Monoclinic La4Pt4I3Br from first principles

La4Pt4I3Br was modelled from LaPtI (P-3m1) by replacing 25% of the I by Br in an ordered pattern.

How was it computed?
We optimised the atoms and lattice with plane-wave r2SCAN+D3(BJ) in our DFT code, keeping the symmetry. We then ran the hybrid HSE06+D3(BJ) (VASP) on the result. For comparison we relaxed it with rVV10 (our DFT code).

Computing times, on virtual CPUs of a shared AMD EPYC server
Method | k-points | One run
r2SCAN+D3(BJ) (our DFT code) | 6×6×6 | 5.5 min on 2 CPUs
rVV10 (our DFT code) | 6×6×6 | 3.1 min on 2 CPUs
DSH (VASP) | 3×3×3 | not given
HSE06+D3(BJ) (VASP) | 3×3×3 | not given
One run is the wall time to compute the 12-atom cell from scratch, at fixed geometry with those k-points, plus any analysis of its bands, orbitals and charges, which differs between methods. One run of DSH (VASP) leaves out the run for its permittivity.

Spin-orbit coupling is left out of the properties listed below, though the crystal holds I and Pt. The formation energy's elemental references include the Br2 molecule and the I2 molecule.

What does the calculation predict?
Property | Method and value
Band gap (eV) | r2SCAN+D3(BJ) gives 1.30, HSE06+D3(BJ) gives 1.44, rVV10 gives 1.13
Formation energy (eV/atom) | r2SCAN+D3(BJ) gives −1.616, rVV10 gives −1.524
Volume per atom (Å³) | r2SCAN+D3(BJ) gives 31.83, rVV10 gives 32.59
Bulk modulus (GPa) | rVV10 gives 31

In r2SCAN+D3(BJ) the gap is indirect.

What is known of its stability?
At 0 K, r2SCAN+D3(BJ) finds no imaginary vibration at the zone centre.

Where are the atoms?
data_La4Pt4I3Br
_symmetry_space_group_name_H-M 'Cm'
_symmetry_Int_Tables_number 8
_cell_length_a 24.266
_cell_length_b 4.374
_cell_length_c 7.568
_cell_angle_alpha 90
_cell_angle_beta 108.03
_cell_angle_gamma 90
loop_
_atom_site_label
_atom_site_fract_x
_atom_site_fract_y
_atom_site_fract_z
Br1 0.3308 0 0.9994
I1 0.8193 0 0.4859
I2 0.6799 0 0.0097
I3 0.1789 0 0.5136
La1 0.0861 0 0.0849
La2 0.5853 0 0.5855
La3 0.4124 0 0.4103
La4 0.9114 0 0.9148
Pt1 0.019 0 0.687
Pt2 0.5199 0 0.1851
Pt3 0.9791 0 0.3123
Pt4 0.4778 0 0.8116